Relaxed structures: Sr2ZrTiO6

In Sr2ZrTiO6, every Sr atom was replaced by Ca, Sn or Ba. Each began in the structure of Sr2ZrTiO6, and the atoms and the lattice relaxed within its symmetry.

Ca2ZrTiO6 (Amm2), unstable to distortion according to a learned potential, relaxed in PBE (VASP):
{"group": "Amm2", "cell": {"a": 3.869, "b": 7.765, "c": 9.26}, "sites": [["Ca", "4d", 0, 0.2332, 0.3385], ["O", "2a", 0, 0, 0.4987], ["O", "2a", 0, 0, 0.9673], ["O", "2b", 0.5, 0, 0.2465], ["O", "2b", 0.5, 0, 0.7407], ["O", "4e", 0.5, 0.2394, 0.4869], ["Ti", "2b", 0.5, 0, 0.5502], ["Zr", "2b", 0.5, 0, 0.036]]}

Ba2ZrTiO6 (Amm2), unstable to distortion according to a learned potential, relaxed in PBE (VASP):
{"group": "Amm2", "cell": {"a": 4.16, "b": 8.245, "c": 8.246}, "sites": [["Ba", "4d", 0, 0.2498, 0.2696], ["O", "2a", 0, 0, 0.018], ["O", "2a", 0, 0, 0.519], ["O", "2b", 0.5, 0, 0.276], ["O", "2b", 0.5, 0, 0.7606], ["O", "4e", 0.5, 0.2423, 0.5185], ["Ti", "2b", 0.5, 0, 0.5203], ["Zr", "2b", 0.5, 0, 0.0199]]}

Ca2ZrTiO6 (Amm2), held on the lattice of Sr2ZrTiO6, relaxed in PBE (VASP):
{"group": "Amm2", "cell": {"a": 4.074, "b": 8.09, "c": 8.145}, "sites": [["Ca", "4d", 0, 0.2347, 0.3257], ["O", "2a", 0, 0, 0.4989], ["O", "2a", 0, 0, 0.9844], ["O", "2b", 0.5, 0, 0.2654], ["O", "2b", 0.5, 0, 0.7498], ["O", "4e", 0.5, 0.2417, 0.4938], ["Ti", "2b", 0.5, 0, 0.5298], ["Zr", "2b", 0.5, 0, 0.0229]]}
